Relaxed structures: MoPdNi2Ge2

A uniaxial stress strained MoPdNi2Ge2 along [001]. Positive strain is tensile. The atoms and the rest of the lattice relaxed, so that the only stress is the imposed one.

MoPdNi2Ge2 (P4mm), relaxed in HSE06:
{"group": "P4mm", "cell": {"a": 3.572, "c": 6.308}, "sites": [["Ge", "1a", 0, 0, 0.7501], ["Ge", "1b", 0.5, 0.5, 0.2464], ["Mo", "1b", 0.5, 0.5, 0.6542], ["Ni", "2c", 0, 0.5, 0.996], ["Pd", "1a", 0, 0, 0.3573]]}

MoPdNi2Ge2 (P4mm), -0.5% uniaxial strain along [001], relaxed in r2SCAN:
{"group": "P4mm", "cell": {"a": 3.615, "c": 6.214}, "sites": [["Ge", "1a", 0, 0, 0.7493], ["Ge", "1b", 0.5, 0.5, 0.2492], ["Mo", "1b", 0.5, 0.5, 0.6563], ["Ni", "2c", 0, 0.5, 0.9969], ["Pd", "1a", 0, 0, 0.3514]]}

MoPdNi2Ge2 (P4mm), -0.5% uniaxial strain along [001], relaxed in PBEsol:
{"group": "P4mm", "cell": {"a": 3.592, "c": 6.202}, "sites": [["Ge", "1a", 0, 0, 0.749], ["Ge", "1b", 0.5, 0.5, 0.2497], ["Mo", "1b", 0.5, 0.5, 0.655], ["Ni", "2c", 0, 0.5, 0.9973], ["Pd", "1a", 0, 0, 0.3517]]}

MoPdNi2Ge2 (P4mm), -0.5% uniaxial strain along [001], relaxed in HSE06:
{"group": "P4mm", "cell": {"a": 3.579, "c": 6.277}, "sites": [["Ge", "1a", 0, 0, 0.7501], ["Ge", "1b", 0.5, 0.5, 0.2466], ["Mo", "1b", 0.5, 0.5, 0.6546], ["Ni", "2c", 0, 0.5, 0.996], ["Pd", "1a", 0, 0, 0.3566]]}

MoPdNi2Ge2 (P4mm), -1% uniaxial strain along [001], relaxed in r2SCAN:
{"group": "P4mm", "cell": {"a": 3.622, "c": 6.182}, "sites": [["Ge", "1a", 0, 0, 0.7493], ["Ge", "1b", 0.5, 0.5, 0.2492], ["Mo", "1b", 0.5, 0.5, 0.657], ["Ni", "2c", 0, 0.5, 0.9969], ["Pd", "1a", 0, 0, 0.3507]]}

MoPdNi2Ge2 (P4mm), -1% uniaxial strain along [001], relaxed in PBEsol:
{"group": "P4mm", "cell": {"a": 3.6, "c": 6.171}, "sites": [["Ge", "1a", 0, 0, 0.749], ["Ge", "1b", 0.5, 0.5, 0.2498], ["Mo", "1b", 0.5, 0.5, 0.6558], ["Ni", "2c", 0, 0.5, 0.9972], ["Pd", "1a", 0, 0, 0.351]]}

MoPdNi2Ge2 (P4mm), -1% uniaxial strain along [001], relaxed in HSE06:
{"group": "P4mm", "cell": {"a": 3.585, "c": 6.246}, "sites": [["Ge", "1a", 0, 0, 0.7502], ["Ge", "1b", 0.5, 0.5, 0.2467], ["Mo", "1b", 0.5, 0.5, 0.655], ["Ni", "2c", 0, 0.5, 0.9961], ["Pd", "1a", 0, 0, 0.356]]}

MoPdNi2Ge2 (P4mm), -1.5% uniaxial strain along [001], relaxed in r2SCAN:
{"group": "P4mm", "cell": {"a": 3.63, "c": 6.151}, "sites": [["Ge", "1a", 0, 0, 0.7494], ["Ge", "1b", 0.5, 0.5, 0.2492], ["Mo", "1b", 0.5, 0.5, 0.6578], ["Ni", "2c", 0, 0.5, 0.9968], ["Pd", "1a", 0, 0, 0.35]]}

MoPdNi2Ge2 (P4mm), -1.5% uniaxial strain along [001], relaxed in PBEsol:
{"group": "P4mm", "cell": {"a": 3.607, "c": 6.139}, "sites": [["Ge", "1a", 0, 0, 0.749], ["Ge", "1b", 0.5, 0.5, 0.2498], ["Mo", "1b", 0.5, 0.5, 0.6566], ["Ni", "2c", 0, 0.5, 0.9972], ["Pd", "1a", 0, 0, 0.3503]]}

MoPdNi2Ge2 (P4mm), -1.5% uniaxial strain along [001], relaxed in HSE06:
{"group": "P4mm", "cell": {"a": 3.593, "c": 6.214}, "sites": [["Ge", "1a", 0, 0, 0.7503], ["Ge", "1b", 0.5, 0.5, 0.2468], ["Mo", "1b", 0.5, 0.5, 0.6555], ["Ni", "2c", 0, 0.5, 0.9961], ["Pd", "1a", 0, 0, 0.3553]]}

MoPdNi2Ge2 (P4mm), -1.5% uniaxial strain along [001], other dimensions held, relaxed in r2SCAN:
{"group": "P4mm", "cell": {"a": 3.607, "c": 6.151}, "sites": [["Ge", "1a", 0, 0, 0.7492], ["Ge", "1b", 0.5, 0.5, 0.2493], ["Mo", "1b", 0.5, 0.5, 0.6569], ["Ni", "2c", 0, 0.5, 0.9971], ["Pd", "1a", 0, 0, 0.3504]]}

MoPdNi2Ge2 (P4mm), -1.5% uniaxial strain along [001], other dimensions held, relaxed in PBEsol:
{"group": "P4mm", "cell": {"a": 3.585, "c": 6.139}, "sites": [["Ge", "1a", 0, 0, 0.7489], ["Ge", "1b", 0.5, 0.5, 0.2498], ["Mo", "1b", 0.5, 0.5, 0.6556], ["Ni", "2c", 0, 0.5, 0.9975], ["Pd", "1a", 0, 0, 0.3508]]}

MoPdNi2Ge2 (P4mm), -1.5% uniaxial strain along [001], other dimensions held, relaxed in HSE06:
{"group": "P4mm", "cell": {"a": 3.572, "c": 6.214}, "sites": [["Ge", "1a", 0, 0, 0.7502], ["Ge", "1b", 0.5, 0.5, 0.2468], ["Mo", "1b", 0.5, 0.5, 0.6548], ["Ni", "2c", 0, 0.5, 0.9963], ["Pd", "1a", 0, 0, 0.3556]]}
